Magnetic moments of Tb4Co3Ga16 (P4/mmm)

The starting structure is Materials Project mp-1191665.

Method
VASP relaxed the atoms and the lattice in PBE, with PBE PAW potentials (Co, Ga_d, Tb_3), a 520 eV cutoff, Gaussian smearing of 0.1 eV and 5×5×3 k-points along the computed cell's own vectors. The spins are collinear and spin–orbit coupling is left out, so no moment has an orbital part. An atom's moment is the part within a sphere round it, so the atoms' moments needn't add up to the cell's.

Computing times, on virtual CPUs of a shared Intel Xeon server
Method | k-points | Work | Runs | Total CPU time
PBE (VASP) | 5×5×3 | 1 cell of 23 atoms, relaxed | 4 | 5.2 h
A total includes any relaxation, mostly from another method's geometry, and further runs for band edges, spin states, other properties or references, whose cells and meshes can differ.

The 4f electrons of Tb are frozen in the core, as in Tb³⁺, so no computed moment includes theirs. By Hund's rules the free ion has 9 μB, from spin and orbit together, and a crystal's field can lower that. The PBE formation energy is against the pure elements, each relaxed by the same method, and has no fitted corrections. In a test on known compounds, such values lay typically 0.05 eV per atom from measured enthalpies, and over 0.18 in one case of ten. It doesn't show whether the crystal is stable against other compounds.

Structure
The crystal is tetragonal (P4/mmm). Its 23-atom cell in POSCAR format:
Tb4Co3Ga16
1.0
6.0381 0 0
0 6.0381 0
0 0 11.1414
Co Ga Tb
3 16 4
Direct
0.5 0 0.5
0 0.5 0.5
0 0 0
0.2493 0.2493 0.6151
0.7507 0.7507 0.6151
0.7507 0.2493 0.6151
0.2493 0.7507 0.6151
0.7507 0.7507 0.3849
0.2493 0.2493 0.3849
0.2493 0.7507 0.3849
0.7507 0.2493 0.3849
0.2805 0.2805 0
0.7195 0.7195 0
0.7195 0.2805 0
0.2805 0.7195 0
0.5 0.5 0.8056
0.5 0.5 0.1944
0 0 0.7822
0 0 0.2178
0.5 0 0.8044
0 0.5 0.8044
0.5 0 0.1956
0 0.5 0.1956

Spin moments in μB, without the 4f electrons of Tb, in the same order of atoms:
PBE: 0.00 0.00 0.00 0.00 0.00 0.00 0.00 0.00 0.00 0.00 0.00 0.00 0.00 0.00 0.00 0.00 0.00 0.00 0.00 0.00 0.00 0.00 0.00

Results
Property | Method and value
Net spin moment of the 23-atom cell, without the 4f electrons of Tb | PBE gives 0.00 μB
Formation energy | PBE gives −0.513 eV/atom
Volume | PBE gives 17.66 Å³ per atom

In PBE the state given has no atom with a moment of 0.1 μB or more, and no gap or one of under 0.1 eV. Its spins started with sizes of 2.5 μB on Co. The crystal was first relaxed from a start with parallel spins, and two other patterns of signs were then tried at that geometry. Both ended with much the same moments as the first. An order that wasn't tried may lie lower. The relaxation kept the symmetry of the atoms and their starting spins. Any distortions of under 0.02 Å were then averaged out.